Relaxed structures: AgGaO2

Superlattices of AgGaO2 and CuGaO2 were built with (0001) interfaces. Each has n planes of Ag and then n of Cu, and n was varied. Indices refer to the conventional cell of the ordered crystal (P3m1). Each stands free: its atoms and lattice relaxed, so the two kinds of layer share one in-plane lattice. The two pure crystals are given unstrained, in the same structure.

CuAgGa2O4 (P3m1), 1 + 1 superlattice, unstable to distortion according to a learned potential, relaxed in LDA (VASP):
{"group": "P3m1", "cell": {"a": 3.119, "c": 11.485}, "sites": [["Ag", "1a", 0, 0, 0.7636], ["Cu", "1a", 0, 0, 0.2522], ["Ga", "1b", "1/3", "2/3", 0.0236], ["Ga", "1b", "1/3", "2/3", 0.495], ["O", "1a", 0, 0, 0.4302], ["O", "1a", 0, 0, 0.9682], ["O", "1b", "1/3", "2/3", 0.1812], ["O", "1b", "1/3", "2/3", 0.6466]]}

CuAgGa2O4 (P3m1), 2 + 2 superlattice, unstable to distortion according to a learned potential, relaxed in LDA (VASP):
{"group": "P3m1", "cell": {"a": 3.117, "c": 22.97}, "sites": [["Ag", "1a", 0, 0, 0.6251], ["Ag", "1a", 0, 0, 0.8891], ["Cu", "1a", 0, 0, 0.1331], ["Cu", "1a", 0, 0, 0.3693], ["Ga", "1b", "1/3", "2/3", 0.0193], ["Ga", "1b", "1/3", "2/3", 0.2541], ["Ga", "1b", "1/3", "2/3", 0.4902], ["Ga", "1b", "1/3", "2/3", 0.7551], ["O", "1a", 0, 0, 0.224], ["O", "1a", 0, 0, 0.4573], ["O", "1a", 0, 0, 0.7244], ["O", "1a", 0, 0, 0.9919], ["O", "1b", "1/3", "2/3", 0.0982], ["O", "1b", "1/3", "2/3", 0.3324], ["O", "1b", "1/3", "2/3", 0.5658], ["O", "1b", "1/3", "2/3", 0.8312]]}
